Relaxed structures: Hf2Zr4CN5

One point defect at a time was put into Hf2Zr4CN5: C-on-N antisite (site 2 of 3); Zr vacancy (site 1 of 3). The perfect cell has 48 atoms. Its lattice was held, and the atoms relaxed.

Hf2Zr4CN5 (Pmmm), relaxed in r2SCAN:
{"group": "Pmmm", "cell": {"a": 3.241, "b": 4.581, "c": 9.758}, "sites": [["C", "1a", 0, 0, 0], ["Hf", "2r", 0, 0.5, 0.3351], ["N", "1h", 0.5, 0.5, 0.5], ["N", "2q", 0, 0, 0.3354], ["N", "2t", 0.5, 0.5, 0.1743], ["Zr", "1d", 0.5, 0, 0.5], ["Zr", "1e", 0, 0.5, 0], ["Zr", "2s", 0.5, 0, 0.1646]]}

Hf2Zr4CN5 (Pmmm), relaxed in PBEsol:
{"group": "Pmmm", "cell": {"a": 3.219, "b": 4.551, "c": 9.685}, "sites": [["C", "1a", 0, 0, 0], ["Hf", "2r", 0, 0.5, 0.3347], ["N", "1h", 0.5, 0.5, 0.5], ["N", "2q", 0, 0, 0.3352], ["N", "2t", 0.5, 0.5, 0.1728], ["Zr", "1d", 0.5, 0, 0.5], ["Zr", "1e", 0, 0.5, 0], ["Zr", "2s", 0.5, 0, 0.1655]]}

Hf2Zr4CN5 (Pmmm), relaxed in r2SCAN+SOC:
{"group": "Pmmm", "cell": {"a": 3.24, "b": 4.58, "c": 9.758}, "sites": [["C", "1a", 0, 0, 0], ["Hf", "2r", 0, 0.5, 0.3352], ["N", "1h", 0.5, 0.5, 0.5], ["N", "2q", 0, 0, 0.3353], ["N", "2t", 0.5, 0.5, 0.1745], ["Zr", "1d", 0.5, 0, 0.5], ["Zr", "1e", 0, 0.5, 0], ["Zr", "2s", 0.5, 0, 0.1646]]}

A neutral C-on-N antisite (site 2 of 3) in Hf2Zr4CN5 (Pmmm), 48-atom cell, relaxed in r2SCAN:
{"group": "Fmm2", "cell": {"a": 9.163, "b": 12.965, "c": 19.517}, "sites": [["C", "4a", 0, 0, 0.2889], ["C", "16e", 0.2491, 0.1254, 0.8753], ["Hf", "8c", 0, 0.1237, 0.2084], ["Hf", "8c", 0, 0.1246, 0.5424], ["Hf", "8c", 0, 0.1247, 0.7075], ["Hf", "8c", 0, 0.1247, 0.0426], ["N", "4a", 0, 0, 0.1246], ["N", "4a", 0, 0, 0.4622], ["N", "4a", 0, 0, 0.6249], ["N", "4a", 0, 0, 0.7876], ["N", "4a", 0, 0, 0.9622], ["N", "8c", 0, 0.249, 0.7878], ["N", "8c", 0, 0.2493, 0.9625], ["N", "8c", 0, 0.2494, 0.6247], ["N", "16e", 0.2489, 0.1256, 0.707], ["N", "16e", 0.2499, 0.1251, 0.0427], ["Zr", "8b", 0.25, 0.25, 0.1247], ["Zr", "8b", 0.25, 0.25, 0.2929], ["Zr", "8b", 0.25, 0.25, 0.4575], ["Zr", "8c", 0, 0.1245, 0.8749], ["Zr", "8c", 0, 0.1246, 0.3745], ["Zr", "8d", 0.2485, 0, 0.2924], ["Zr", "8d", 0.2495, 0, 0.6248], ["Zr", "8d", 0.2499, 0, 0.9573]]}

A neutral C-on-N antisite (site 2 of 3) in Hf2Zr4CN5 (Pmmm), 48-atom cell, relaxed in PBEsol:
{"group": "Fmm2", "cell": {"a": 9.102, "b": 12.878, "c": 19.369}, "sites": [["C", "4a", 0, 0, 0.2894], ["C", "16e", 0.2493, 0.1253, 0.8752], ["Hf", "8c", 0, 0.1241, 0.2083], ["Hf", "8c", 0, 0.1247, 0.5423], ["Hf", "8c", 0, 0.1248, 0.7077], ["Hf", "8c", 0, 0.1248, 0.0425], ["N", "4a", 0, 0, 0.1247], ["N", "4a", 0, 0, 0.4614], ["N", "4a", 0, 0, 0.6249], ["N", "4a", 0, 0, 0.7885], ["N", "4a", 0, 0, 0.9614], ["N", "8c", 0, 0.2492, 0.7886], ["N", "8c", 0, 0.2494, 0.9617], ["N", "8c", 0, 0.2495, 0.6248], ["N", "16e", 0.2492, 0.1254, 0.7071], ["N", "16e", 0.25, 0.1251, 0.0426], ["Zr", "8b", 0.25, 0.25, 0.1247], ["Zr", "8b", 0.25, 0.25, 0.2924], ["Zr", "8b", 0.25, 0.25, 0.458], ["Zr", "8c", 0, 0.1246, 0.8749], ["Zr", "8c", 0, 0.1249, 0.3747], ["Zr", "8d", 0.249, 0, 0.292], ["Zr", "8d", 0.2497, 0, 0.6249], ["Zr", "8d", 0.2499, 0, 0.9577]]}

A neutral C-on-N antisite (site 2 of 3) in Hf2Zr4CN5 (Pmmm), 48-atom cell, relaxed in r2SCAN+SOC:
{"group": "Fmm2", "cell": {"a": 9.16, "b": 12.961, "c": 19.517}, "sites": [["C", "4a", 0, 0, 0.2889], ["C", "16e", 0.2491, 0.1254, 0.8753], ["Hf", "8c", 0, 0.1237, 0.2084], ["Hf", "8c", 0, 0.1246, 0.5424], ["Hf", "8c", 0, 0.1247, 0.7075], ["Hf", "8c", 0, 0.1247, 0.0427], ["N", "4a", 0, 0, 0.1246], ["N", "4a", 0, 0, 0.4622], ["N", "4a", 0, 0, 0.6249], ["N", "4a", 0, 0, 0.7875], ["N", "4a", 0, 0, 0.9623], ["N", "8c", 0, 0.249, 0.7877], ["N", "8c", 0, 0.2493, 0.9626], ["N", "8c", 0, 0.2494, 0.6248], ["N", "16e", 0.249, 0.1256, 0.707], ["N", "16e", 0.25, 0.1251, 0.0426], ["Zr", "8b", 0.25, 0.25, 0.1247], ["Zr", "8b", 0.25, 0.25, 0.2928], ["Zr", "8b", 0.25, 0.25, 0.4576], ["Zr", "8c", 0, 0.1245, 0.8749], ["Zr", "8c", 0, 0.1246, 0.3745], ["Zr", "8d", 0.2485, 0, 0.2924], ["Zr", "8d", 0.2495, 0, 0.6248], ["Zr", "8d", 0.2499, 0, 0.9573]]}

A neutral Zr vacancy (site 1 of 3) in Hf2Zr4CN5 (Pmmm), 48-atom cell, relaxed in r2SCAN:
{"group": "Fmm2", "cell": {"a": 9.163, "b": 12.965, "c": 19.517}, "sites": [["C", "8c", 0, 0.1251, 0.1248], ["C", "8c", 0, 0.1297, 0.6275], ["Hf", "16e", 0.2431, 0.1224, 0.4598], ["Hf", "16e", 0.2499, 0.1245, 0.7923], ["N", "8b", 0.25, 0.25, 0.0381], ["N", "8b", 0.25, 0.25, 0.2115], ["N", "8b", 0.25, 0.25, 0.3757], ["N", "8c", 0, 0.1242, 0.7919], ["N", "8c", 0, 0.1245, 0.2936], ["N", "8c", 0, 0.1249, 0.9572], ["N", "8c", 0, 0.1305, 0.4539], ["N", "8d", 0.243, 0, 0.0372], ["N", "8d", 0.2495, 0, 0.7113], ["N", "8d", 0.2496, 0, 0.3758], ["Zr", "4a", 0, 0, 0.0423], ["Zr", "4a", 0, 0, 0.2068], ["Zr", "4a", 0, 0, 0.3775], ["Zr", "4a", 0, 0, 0.7051], ["Zr", "4a", 0, 0, 0.8752], ["Zr", "8c", 0, 0.2473, 0.8742], ["Zr", "8c", 0, 0.2474, 0.5433], ["Zr", "8c", 0, 0.2483, 0.2086], ["Zr", "16e", 0.2455, 0.1227, 0.6233]]}

A neutral Zr vacancy (site 1 of 3) in Hf2Zr4CN5 (Pmmm), 48-atom cell, relaxed in PBEsol:
{"group": "Fmm2", "cell": {"a": 9.102, "b": 12.878, "c": 19.369}, "sites": [["C", "8c", 0, 0.125, 0.1248], ["C", "8c", 0, 0.1291, 0.6271], ["Hf", "16e", 0.2439, 0.1226, 0.4598], ["Hf", "16e", 0.2499, 0.1246, 0.7922], ["N", "8b", 0.25, 0.25, 0.0388], ["N", "8b", 0.25, 0.25, 0.2108], ["N", "8b", 0.25, 0.25, 0.3756], ["N", "8c", 0, 0.1241, 0.7919], ["N", "8c", 0, 0.1246, 0.2935], ["N", "8c", 0, 0.1249, 0.9574], ["N", "8c", 0, 0.1297, 0.4543], ["N", "8d", 0.2441, 0, 0.038], ["N", "8d", 0.2495, 0, 0.3758], ["N", "8d", 0.2496, 0, 0.7106], ["Zr", "4a", 0, 0, 0.0419], ["Zr", "4a", 0, 0, 0.2074], ["Zr", "4a", 0, 0, 0.3776], ["Zr", "4a", 0, 0, 0.7058], ["Zr", "4a", 0, 0, 0.8753], ["Zr", "8c", 0, 0.2474, 0.8742], ["Zr", "8c", 0, 0.2474, 0.5427], ["Zr", "8c", 0, 0.2486, 0.2087], ["Zr", "16e", 0.246, 0.1229, 0.6234]]}

A neutral Zr vacancy (site 1 of 3) in Hf2Zr4CN5 (Pmmm), 48-atom cell, relaxed in r2SCAN+SOC:
{"group": "Fmm2", "cell": {"a": 9.16, "b": 12.961, "c": 19.517}, "sites": [["C", "8c", 0, 0.125, 0.1247], ["C", "8c", 0, 0.1297, 0.6275], ["Hf", "16e", 0.2431, 0.1224, 0.4599], ["Hf", "16e", 0.2499, 0.1245, 0.7923], ["N", "8b", 0.25, 0.25, 0.0381], ["N", "8b", 0.25, 0.25, 0.2116], ["N", "8b", 0.25, 0.25, 0.3756], ["N", "8c", 0, 0.1242, 0.7919], ["N", "8c", 0, 0.1245, 0.2935], ["N", "8c", 0, 0.1248, 0.9573], ["N", "8c", 0, 0.1305, 0.4539], ["N", "8d", 0.2432, 0, 0.0371], ["N", "8d", 0.2495, 0, 0.7114], ["N", "8d", 0.2496, 0, 0.3758], ["Zr", "4a", 0, 0, 0.0423], ["Zr", "4a", 0, 0, 0.2069], ["Zr", "4a", 0, 0, 0.3775], ["Zr", "4a", 0, 0, 0.7053], ["Zr", "4a", 0, 0, 0.8751], ["Zr", "8c", 0, 0.2472, 0.5433], ["Zr", "8c", 0, 0.2472, 0.8742], ["Zr", "8c", 0, 0.2483, 0.2086], ["Zr", "16e", 0.2455, 0.1227, 0.6232]]}
